Relaxed structures: NbZrTi2Si4

The amount of Ge in NbZrTi2Si4 was varied, by putting it in place of one Si atom (site 1 of 4) in cells of 32, 16 and 8 atoms. In each cell the atoms and the lattice relaxed.

Ge substituting for Si (site 1 of 4) in NbZrTi2Si4 (Pm), 6.25% Ge, relaxed in PBEsol (Quantum ESPRESSO):
32
Lattice="-5.0414 0 6.5881 5.1144 0 6.6435 -5.0779 7.3518 -0.0277" pbc="T T T"
Ti -4.436 5.518 1.125
Zr -1.862 3.676 2.127
Si 0.722 0 3.022
Si -4.34 3.694 2.984
Si -5.752 5.514 3.639
Si -0.677 1.838 3.664
Nb -3.144 1.838 4.467
Nb 1.878 1.838 4.511
Nb -3.158 5.517 4.465
Ti -0.614 0 5.446
Ti -5.684 3.701 5.441
Ti -0.614 3.676 5.446
Si -3.262 0.001 6.308
Si -3.262 3.675 6.308
Si 1.812 3.678 6.343
Si -3.266 7.349 6.315
Si -1.757 1.838 6.822
Si 3.319 1.838 6.844
Si -6.841 5.516 6.792
Si -1.763 5.512 6.819
Ti -4.396 1.838 7.746
Ti -4.399 5.51 7.741
Ti 0.686 1.838 7.764
Zr -1.836 3.69 8.737
Zr -6.914 7.337 8.709
Zr 3.253 0 8.77
Si -4.319 3.676 9.61
Si -4.303 7.333 9.6
Ge -0.667 1.838 10.307
Si -5.715 5.513 10.255
Nb -3.122 5.51 11.081
Ti -5.647 7.327 12.057

Ge substituting for Si (site 1 of 4) in NbZrTi2Si4 (Pm), 12.5% Ge, relaxed in PBEsol (Quantum ESPRESSO):
16
Lattice="-5.0839 3.6828 -0.0268 5.0839 3.6828 0.0268 -0.0353 3.6828 -6.625" pbc="T T T"
Si -1.833 5.524 -6.438
Si -1.842 9.207 -6.406
Ti 0.603 5.524 -5.475
Ti 0.615 9.207 -5.482
Zr -1.902 7.345 -4.507
Zr 3.182 7.386 -4.48
Si 0.706 3.698 -3.61
Si 0.706 7.35 -3.61
Si -0.712 5.524 -2.956
Ge 4.343 5.524 -2.904
Nb -3.182 5.524 -2.147
Nb 1.846 5.524 -2.107
Ti -0.645 3.715 -1.149
Ti -0.645 7.333 -1.149
Si -3.303 3.686 -0.302
Si 1.781 3.68 -0.276

Ge substituting for Si (site 1 of 4) in NbZrTi2Si4 (Pm), 25% Ge, relaxed in PBEsol (Quantum ESPRESSO):
8
Lattice="0 -3.6895 0 -5.0986 0 -0.0243 -0.032 0 -6.6531" pbc="T T T"
Si -1.842 -1.845 -6.45
Ti -4.486 -1.845 -5.541
Zr -1.903 0 -4.545
Si -4.368 0 -3.665
Ge -0.745 -1.845 -2.945
Nb -3.232 -1.845 -2.133
Ti -0.637 0 -1.13
Si -3.308 0 -0.3
